Relaxed structures: SnS2

One point defect at a time was put into SnS2: S-on-Sn antisite; Sn interstitial; H interstitial. The perfect cell has 27 atoms. Its lattice was held, and the atoms relaxed.

SnS2 (P-3m1), relaxed in LDA (SIESTA):
{"group": "P-3m1", "cell": {"a": 3.672, "c": 5.575}, "sites": [["S", "2d", "1/3", "2/3", 0.7341], ["Sn", "1a", 0, 0, 0]]}

A neutral S-on-Sn antisite in SnS2 (P-3m1), 27-atom cell, relaxed in r2SCAN+D3(BJ) (VASP):
{"group": "R-3m", "cell": {"a": 10.974, "c": 17.826}, "sites": [["S", "3a", 0, 0, 0], ["S", "18h", 0.1062, 0.2123, 0.9197], ["S", "18h", 0.11, 0.555, 0.9177], ["S", "18h", 0.1109, 0.2218, 0.5855], ["Sn", "6c", 0, 0, 0.3318], ["Sn", "18f", 0, 0.331, 0]]}

A neutral S-on-Sn antisite in SnS2 (P-3m1), 27-atom cell, relaxed in rev-vdW-DF2 (VASP):
{"group": "R-3m", "cell": {"a": 11.06, "c": 17.587}, "sites": [["S", "3a", 0, 0, 0], ["S", "18h", 0.106, 0.2121, 0.9173], ["S", "18h", 0.1099, 0.555, 0.9153], ["S", "18h", 0.1109, 0.2217, 0.5833], ["Sn", "6c", 0, 0, 0.3316], ["Sn", "18f", 0, 0.331, 0]]}

A neutral S-on-Sn antisite in SnS2 (P-3m1), 27-atom cell, relaxed in LDA (SIESTA):
{"group": "R-3m", "cell": {"a": 11.017, "c": 16.724}, "sites": [["S", "3a", 0, 0, 0], ["S", "18h", 0.1055, 0.211, 0.9131], ["S", "18h", 0.1096, 0.5548, 0.9111], ["S", "18h", 0.1108, 0.2216, 0.5791], ["Sn", "6c", 0, 0, 0.3314], ["Sn", "18f", 0, 0.3307, 0]]}

A neutral Sn interstitial in SnS2 (P-3m1), 27-atom cell, relaxed in rev-vdW-DF2 (VASP):
{"group": "R-3m", "cell": {"a": 11.06, "c": 17.587}, "sites": [["S", "18h", 0.0947, 0.5474, 0.4083], ["S", "18h", 0.106, 0.553, 0.752], ["S", "18h", 0.1108, 0.2216, 0.4153], ["Sn", "3a", 0, 0, 0], ["Sn", "3b", 0, 0, 0.5], ["Sn", "6c", 0, 0, 0.1933], ["Sn", "18g", 0, 0.3337, 0.5]]}

A neutral Sn interstitial in SnS2 (P-3m1), 27-atom cell, relaxed in LDA (SIESTA):
{"group": "R-3m", "cell": {"a": 11.017, "c": 16.724}, "sites": [["S", "18h", 0.0932, 0.5466, 0.4026], ["S", "18h", 0.106, 0.553, 0.7491], ["S", "18h", 0.1106, 0.2212, 0.4108], ["Sn", "3a", 0, 0, 0], ["Sn", "3b", 0, 0, 0.5], ["Sn", "6c", 0, 0, 0.1972], ["Sn", "18g", 0, 0.3345, 0.5]]}

A neutral H interstitial in SnS2 (P-3m1), 27-atom cell, relaxed in r2SCAN+D3(BJ) (VASP):
28
Lattice="5.4871 -3.168 5.942 0 -6.3359 -5.942 5.4871 3.168 -5.942" pbc="T T T"
S 1.991 -5.187 -7.43
S 5.543 -5.229 -7.394
S 9.171 -5.247 -7.382
S 3.73 -2.089 -7.394
S 7.392 -2.068 -7.373
S 5.528 1.062 -7.382
Sn 0.193 -6.225 -6.056
Sn 3.76 -6.304 -5.887
Sn 7.341 -6.278 -5.945
Sn 1.907 -3.096 -5.887
Sn 5.569 -3.121 -5.908
Sn 3.721 -0.007 -5.945
S 3.737 -4.178 -4.448
S 7.383 -4.196 -4.448
S 5.544 -1.012 -4.448
S 5.568 -5.244 -1.435
S 3.73 -2.06 -1.435
S 7.382 -2.074 -1.429
Sn 3.731 -6.294 0.038
Sn 1.902 -3.126 0.038
Sn 5.543 -3.136 0.022
S 5.579 -7.34 1.484
S 3.729 -4.183 1.501
S 7.385 -4.17 1.504
S 1.92 -1.003 1.484
S 5.568 -1.024 1.504
S 9.166 -1.044 1.535
H 8.38 -1.498 2.573

A neutral H interstitial in SnS2 (P-3m1), 27-atom cell, relaxed in rev-vdW-DF2 (VASP):
28
Lattice="5.5301 -3.1928 5.8624 0 -6.3856 -5.8624 5.5301 3.1928 -5.8624" pbc="T T T"
S 2.015 -5.222 -7.359
S 5.576 -5.265 -7.338
S 9.252 -5.29 -7.332
S 3.759 -2.117 -7.338
S 7.446 -2.087 -7.32
S 5.574 1.079 -7.332
Sn 0.196 -6.273 -5.99
Sn 7.393 -6.33 -5.876
Sn 3.745 -0.011 -5.876
Sn 3.793 -6.354 -5.794
Sn 1.924 -3.116 -5.794
Sn 5.612 -3.146 -5.827
S 7.442 -4.23 -4.351
S 5.588 -1.019 -4.351
S 3.769 -4.21 -4.336
S 5.612 -5.289 -1.454
S 3.756 -2.074 -1.454
S 7.433 -2.094 -1.461
Sn 3.758 -6.343 0.033
Sn 1.915 -3.153 0.033
Sn 5.584 -3.162 0.021
S 5.615 -7.411 1.503
S 3.755 -4.218 1.521
S 7.437 -4.197 1.531
S 1.919 -1.01 1.503
S 5.614 -1.039 1.531
S 9.25 -1.045 1.521
H 8.475 -1.493 2.594

A neutral H interstitial in SnS2 (P-3m1), 27-atom cell, relaxed in LDA (SIESTA):
28
Lattice="5.5085 -3.1803 5.5748 0 -6.3606 -5.5748 5.5085 3.1803 -5.5748" pbc="T T T"
H 2.886 -4.695 -8.484
S 9.244 -5.27 -7.061
S 1.983 -5.216 -7.053
S 5.554 -5.243 -7.064
S 3.745 -2.11 -7.064
S 7.418 -2.078 -7.053
S 5.567 1.099 -7.061
Sn 0.137 -6.282 -5.628
Sn 7.373 -6.307 -5.61
Sn 3.733 -0.002 -5.61
Sn 3.785 -6.328 -5.507
Sn 1.92 -3.099 -5.507
Sn 5.594 -3.131 -5.546
S 7.422 -4.219 -4.072
S 5.566 -1.004 -4.072
S 3.759 -4.19 -4.043
S 5.598 -5.273 -1.472
S 3.741 -2.056 -1.472
S 7.406 -2.085 -1.497
Sn 3.744 -6.314 0.018
Sn 1.912 -3.141 0.018
Sn 5.568 -3.146 0
S 5.591 -7.383 1.511
S 3.746 -4.198 1.511
S 7.417 -4.168 1.521
S 1.91 -1.007 1.511
S 5.607 -1.034 1.521
S 9.214 -1.041 1.486
